Relaxed structures: Y6N5F

Films of Y6N5F with (010) faces were cut to different thicknesses. Each has the bulk's composition, and bare surfaces. Indices refer to the conventional cell of the ordered crystal (C2/m). On the cubic axes of the simpler crystal in which N and F aren't told apart, (010) is of the type {110}. The in-plane lattice was held at the bulk's, and all atoms relaxed.

Y6N5F (C2/m), relaxed in r2SCAN+SOC:
{"group": "C2/m", "cell": {"a": 6.007, "b": 10.395, "c": 5.996, "beta": 109.58}, "sites": [["F", "2d", 0, 0.5, 0.5], ["N", "2a", 0, 0, 0], ["N", "4g", 0, 0.3336, 0], ["N", "4h", 0, 0.1669, 0.5], ["Y", "4i", 0.2367, 0, 0.7637], ["Y", "8j", 0.2388, 0.1755, 0.2437]]}

The (010) surface of Y6N5F (C2/m), 5.2 Å film, relaxed in r2SCAN:
12
Lattice="5.9962 -0.0007 0 -2.0122 5.66 0 0 0 16.6092" pbc="T T F"
Y 4.033 1.503 6.491
Y -0.049 4.156 6.491
N 0 0 6.728
N 1.992 2.83 6.731
F 2.998 0 8.305
Y 0.94 1.444 8.305
N -1.006 2.83 8.305
Y 3.044 4.215 8.305
N 0 0 9.881
N 1.992 2.83 9.878
Y 4.033 1.503 10.118
Y -0.049 4.156 10.118

The (010) surface of Y6N5F (C2/m), 5.2 Å film, relaxed in PBEsol:
12
Lattice="5.9477 0 0 -1.9953 5.6133 0 0 0 16.6092" pbc="T T F"
Y 4.01 1.476 6.54
Y -0.057 4.138 6.54
N 0 0 6.739
N 1.976 2.807 6.739
F 2.974 0 8.305
Y 0.941 1.436 8.305
N -0.998 2.807 8.305
Y 3.012 4.178 8.305
N 0 0 9.87
N 1.976 2.807 9.87
Y 4.01 1.476 10.069
Y -0.057 4.138 10.069

The (010) surface of Y6N5F (C2/m), 5.2 Å film, relaxed in r2SCAN+SOC:
12
Lattice="5.9959 -0.0007 0 -2.0121 5.6598 0 0 0 16.6092" pbc="T T F"
Y 4.03 1.504 6.491
Y -0.047 4.155 6.491
N 0 0 6.728
N 1.992 2.83 6.731
F 2.998 0 8.305
Y 0.939 1.443 8.305
N -1.006 2.83 8.305
Y 3.045 4.216 8.305
N 0 0 9.881
N 1.992 2.83 9.878
Y 4.03 1.504 10.118
Y -0.047 4.155 10.118

The (010) surface of Y6N5F (C2/m), 10.3 Å film, relaxed in r2SCAN:
24
Lattice="5.9962 -0.0007 0 -2.0122 5.66 0 0 0 21.7642" pbc="T T F"
Y 4.066 1.529 6.307
Y -0.082 4.13 6.307
N 0 0 6.743
N 1.992 2.83 6.746
Y 0.926 1.459 8.128
N -1.006 2.83 8.087
Y 3.058 4.201 8.128
F 2.998 0 8.496
N 0 0 10.11
Y 4.001 1.468 10.103
N 1.992 2.83 10.129
Y -0.017 4.192 10.103
N 2.998 0 11.635
Y 0.989 1.362 11.661
N -1.006 2.83 11.654
Y 2.995 4.298 11.661
F 1.992 2.83 13.268
Y 4.064 1.371 13.636
Y -0.08 4.289 13.636
N 0 0 13.678
N 2.998 0 15.018
N -1.006 2.83 15.021
Y 0.925 1.3 15.457
Y 3.059 4.359 15.457

The (010) surface of Y6N5F (C2/m), 10.3 Å film, relaxed in PBEsol:
24
Lattice="5.9477 0 0 -1.9953 5.6133 0 0 0 21.7642" pbc="T T F"
Y 4.032 1.513 6.389
Y -0.08 4.1 6.389
N 0 0 6.776
N 1.976 2.807 6.778
N -0.998 2.807 8.095
Y 0.925 1.444 8.178
Y 3.027 4.169 8.178
F 2.974 0 8.47
N 0 0 10.1
Y 3.971 1.452 10.117
N 1.976 2.807 10.121
Y -0.019 4.162 10.117
N 2.974 0 11.643
Y 0.979 1.355 11.647
Y 2.973 4.258 11.647
N -0.998 2.807 11.664
F 1.976 2.807 13.294
Y 4.025 1.363 13.586
Y -0.073 4.251 13.586
N 0 0 13.669
N 2.974 0 14.987
N -0.998 2.807 14.988
Y 0.918 1.293 15.375
Y 3.035 4.32 15.375

The (010) surface of Y6N5F (C2/m), 10.3 Å film, relaxed in r2SCAN+SOC:
24
Lattice="5.9959 -0.0007 0 -2.0121 5.6598 0 0 0 21.7642" pbc="T T F"
Y 4.066 1.529 6.307
Y -0.082 4.13 6.307
N 0 0 6.743
N 1.992 2.83 6.746
Y 0.926 1.459 8.128
N -1.006 2.83 8.086
Y 3.057 4.2 8.128
F 2.998 0 8.496
N 0 0 10.11
Y 4.001 1.468 10.103
N 1.992 2.83 10.129
Y -0.017 4.191 10.103
N 2.998 0 11.635
Y 0.989 1.361 11.661
N -1.006 2.83 11.654
Y 2.995 4.298 11.661
F 1.992 2.83 13.268
Y 4.063 1.371 13.636
Y -0.08 4.289 13.636
N 0 0 13.678
N 2.998 0 15.018
N -1.006 2.83 15.021
Y 0.924 1.3 15.458
Y 3.06 4.359 15.458

The (010) surface of Y6N5F (C2/m), 15.5 Å film, relaxed in r2SCAN:
36
Lattice="5.9962 -0.0007 0 -2.0122 5.66 0 0 0 26.9192" pbc="T T F"
Y 4.063 1.528 6.293
Y -0.079 4.132 6.293
N 0 0 6.717
N 1.992 2.83 6.721
Y 0.925 1.457 8.11
N -1.006 2.83 8.101
Y 3.058 4.202 8.11
F 2.998 0 8.487
N 0 0 10.057
Y 4.002 1.479 10.059
N 1.992 2.83 10.086
Y -0.018 4.181 10.059
Y 0.98 1.353 11.613
Y 3.004 4.306 11.613
N 2.998 0 11.714
N -1.006 2.83 11.719
N 0 0 13.46
Y 4.102 1.339 13.46
F 1.992 2.83 13.46
Y -0.119 4.321 13.46
N 2.998 0 15.206
N -1.006 2.83 15.2
Y 0.98 1.353 15.306
Y 3.004 4.306 15.306
N 1.992 2.83 16.834
N 0 0 16.863
Y 4.002 1.479 16.86
Y -0.018 4.181 16.86
F 2.998 0 18.433
Y 0.925 1.457 18.809
N -1.006 2.83 18.818
Y 3.058 4.202 18.809
N 0 0 20.203
N 1.992 2.83 20.198
Y 4.063 1.528 20.626
Y -0.079 4.132 20.626

The (010) surface of Y6N5F (C2/m), 15.5 Å film, relaxed in PBEsol:
36
Lattice="5.9477 0 0 -1.9953 5.6133 0 0 0 26.9192" pbc="T T F"
Y 4.028 1.513 6.403
Y -0.076 4.1 6.403
N 0 0 6.77
N 1.976 2.807 6.77
N -0.998 2.807 8.124
Y 0.924 1.444 8.184
Y 3.029 4.169 8.184
F 2.974 0 8.469
N 0 0 10.073
Y 3.97 1.459 10.096
N 1.976 2.807 10.096
Y -0.017 4.154 10.096
Y 0.97 1.346 11.637
Y 2.982 4.268 11.637
N 2.974 0 11.724
N -0.998 2.807 11.732
N 0 0 13.46
Y 4.065 1.331 13.46
F 1.976 2.807 13.46
Y -0.113 4.282 13.46
N 2.974 0 15.195
N -0.998 2.807 15.188
Y 0.97 1.346 15.283
Y 2.982 4.268 15.283
N 0 0 16.847
Y 3.97 1.459 16.823
N 1.976 2.807 16.823
Y -0.017 4.154 16.823
F 2.974 0 18.45
Y 0.924 1.444 18.735
Y 3.029 4.169 18.735
N -0.998 2.807 18.796
N 0 0 20.149
N 1.976 2.807 20.149
Y 4.028 1.513 20.517
Y -0.076 4.1 20.517

The (010) surface of Y6N5F (C2/m), 15.5 Å film, relaxed in r2SCAN+SOC:
36
Lattice="5.9959 -0.0007 0 -2.0121 5.6598 0 0 0 26.9192" pbc="T T F"
Y 4.063 1.527 6.293
Y -0.079 4.132 6.293
N 0 0 6.716
N 1.992 2.83 6.721
Y 0.925 1.457 8.11
N -1.006 2.83 8.101
Y 3.058 4.202 8.11
F 2.998 0 8.487
N 0 0 10.056
Y 4.002 1.478 10.059
N 1.992 2.83 10.086
Y -0.018 4.181 10.059
Y 0.98 1.353 11.613
Y 3.004 4.306 11.613
N 2.998 0 11.714
N -1.006 2.83 11.719
N 0 0 13.46
Y 4.102 1.339 13.46
F 1.992 2.83 13.46
Y -0.118 4.32 13.46
N 2.998 0 15.206
N -1.006 2.83 15.2
Y 0.98 1.353 15.306
Y 3.004 4.306 15.306
N 1.992 2.83 16.834
N 0 0 16.863
Y 4.002 1.478 16.86
Y -0.018 4.181 16.86
F 2.998 0 18.433
Y 0.925 1.457 18.81
N -1.006 2.83 18.819
Y 3.058 4.202 18.81
N 0 0 20.203
N 1.992 2.83 20.198
Y 4.063 1.527 20.627
Y -0.079 4.132 20.627
